Relaxed structures: Nb3Te

In Nb3Te, a fraction x of the Te atoms was replaced by S. Every composition used one cell of 8 atoms with 2 of these sites, and the atoms and the lattice relaxed.

Nb3Te (Pm-3n), relaxed in AM05 (Quantum ESPRESSO):
{"group": "Pm-3n", "cell": {"a": 5.226}, "sites": [["Nb", "6c", 0, 0.5, 0.25], ["Te", "2a", 0, 0, 0]]}

Nb3Te (Pm-3n), relaxed in vdW-DF3-opt2 (Quantum ESPRESSO):
{"group": "Pm-3n", "cell": {"a": 5.263}, "sites": [["Nb", "6c", 0, 0.5, 0.25], ["Te", "2a", 0, 0, 0]]}

Nb6TeS (Pm-3), relaxed in PBEsol (GPAW):
{"group": "Pm-3", "cell": {"a": 5.117}, "sites": [["Nb", "6f", 0, 0.5, 0.2466], ["S", "1a", 0, 0, 0], ["Te", "1b", 0.5, 0.5, 0.5]]}

Nb6TeS (Pm-3), relaxed in AM05 (Quantum ESPRESSO):
{"group": "Pm-3", "cell": {"a": 5.124}, "sites": [["Nb", "6f", 0, 0.5, 0.2462], ["S", "1a", 0, 0, 0], ["Te", "1b", 0.5, 0.5, 0.5]]}

Nb6TeS (Pm-3), relaxed in vdW-DF3-opt2 (Quantum ESPRESSO):
{"group": "Pm-3", "cell": {"a": 5.163}, "sites": [["Nb", "6f", 0, 0.5, 0.2464], ["S", "1a", 0, 0, 0], ["Te", "1b", 0.5, 0.5, 0.5]]}

Nb6TeS (Pm-3), relaxed in HSE06 (VASP):
{"group": "Pm-3", "cell": {"a": 5.131}, "sites": [["Nb", "6f", 0, 0.5, 0.2468], ["S", "1a", 0, 0, 0], ["Te", "1b", 0.5, 0.5, 0.5]]}

Nb3S (Pm-3n), unstable to distortion according to a learned potential, relaxed in r2SCAN (VASP):
{"group": "Pm-3n", "cell": {"a": 5.051}, "sites": [["Nb", "6c", 0, 0.5, 0.25], ["S", "2a", 0, 0, 0]]}

Nb3S (Pm-3n), unstable to distortion according to a learned potential, relaxed in PBEsol (GPAW):
{"group": "Pm-3n", "cell": {"a": 4.995}, "sites": [["Nb", "6c", 0, 0.5, 0.25], ["S", "2a", 0, 0, 0]]}
